Magnetic moments of SrFe4O7 (C2/c)

The starting structure is that of CaAl4O7 (C2/c), with Al replaced by Fe, and Ca replaced by Sr.

VASP relaxed the atoms and the lattice in PBE+U, with PBE PAW potentials (O, Fe_pv, Sr_sv), a 520 eV cutoff, Gaussian smearing of 0.05 eV, U = 5.3 eV on Fe d and 3×3×4 k-points along the computed cell's own vectors. r2SCAN was run once at that geometry, with no U, from the same starting spins. The spins are collinear and spin–orbit coupling is left out, so no moment has an orbital part. An atom's moment is the part within a sphere round it, so the atoms' moments needn't add up to the cell's. In a test, such moments on V to Ni lay typically 0.2 to 0.4 μB from measured ordered moments. In a test, a search of spin orders like the one below ended with antiparallel spins for three in four known antiferromagnets, and with parallel ones for seven in eight ferromagnets.

Computing times, on virtual CPUs of a shared Intel Xeon server
Method | k-points | Work | Runs | Total CPU time
PBE+U (VASP) | 3×3×4 | 1 cell of 24 atoms, relaxed | 10 | 5.2 h
r2SCAN (VASP) | 3×3×4 | 1 cell of 24 atoms, fixed geometry | 1 | 86 min
A total includes any relaxation, mostly from another method's geometry, and further runs for band edges, spin states, other properties or references, whose cells and meshes can differ.

The PBE+U formation energy is against the pure elements, each relaxed by the same method but with no U on Fe. It includes the fitted corrections of Wang et al. (2021) that the Materials Project uses: −0.687 eV for each O and −2.256 eV for each Fe. In a test on known compounds, such values lay typically 0.05 eV per atom from measured enthalpies, and over 0.18 in one case of ten. It doesn't show whether the crystal is stable against other compounds.

The crystal is monoclinic (C2/c). Its 24-atom cell in POSCAR format:
SrFe4O7
1.0
6.9737 -4.7396 0.0047
6.9737 4.7396 0.0047
-1.6746 0 5.5876
O Fe Sr
14 8 2
Direct
0.6315 0.7511 0.08
0.2489 0.3685 0.42
0.3685 0.2489 0.92
0.7511 0.6315 0.58
0.3721 0.8595 0.6491
0.1405 0.6279 0.8509
0.6279 0.1405 0.3509
0.8595 0.3721 0.1491
0.1586 0.0681 0.0583
0.9319 0.8414 0.4417
0.4638 0.5362 0.25
0.5362 0.4638 0.75
0.0681 0.1586 0.5583
0.8414 0.9319 0.9417
0.5611 0.6761 0.7456
0.3239 0.4389 0.7544
0.4389 0.3239 0.2544
0.6761 0.5611 0.2456
0.2538 0.0769 0.8025
0.9231 0.7462 0.6975
0.7462 0.9231 0.1975
0.0769 0.2538 0.3025
0.8143 0.1857 0.75
0.1857 0.8143 0.25

Spin moments in μB, in the same order of atoms:
PBE+U: −0.07 0.07 −0.07 0.07 0.01 −0.01 0.01 −0.01 0.00 0.00 0.00 0.00 0.00 0.00 4.17 −4.17 4.17 −4.17 −4.15 4.15 −4.15 4.15 0.00 0.00
r2SCAN: −0.09 0.09 −0.09 0.09 0.01 −0.01 0.01 −0.01 0.00 0.00 0.00 0.00 0.00 0.00 3.92 −3.92 3.92 −3.92 −3.88 3.88 −3.88 3.88 0.00 0.00

Property | Method and value
Net spin moment of the 24-atom cell | PBE+U gives 0.00 μB, r2SCAN gives 0.00 μB
Formation energy | PBE+U gives −1.970 eV/atom
Volume | PBE+U gives 15.39 Å³ per atom

In PBE+U the state given has antiparallel spins that cancel, and a gap at the computed k-points. Its spins started with sizes of 5 μB on Fe. The crystal was first relaxed from a start with parallel spins, and two other patterns of signs were then tried at that geometry. The lower lay 215 meV per atom of Fe below the first state, so it was relaxed in its turn and is the one given. The first had parallel spins, with a net moment of 40.00 μB for this cell. An order that wasn't tried may lie lower. The relaxation kept the symmetry of the atoms and their starting spins. Any distortions of under 0.02 Å were then averaged out.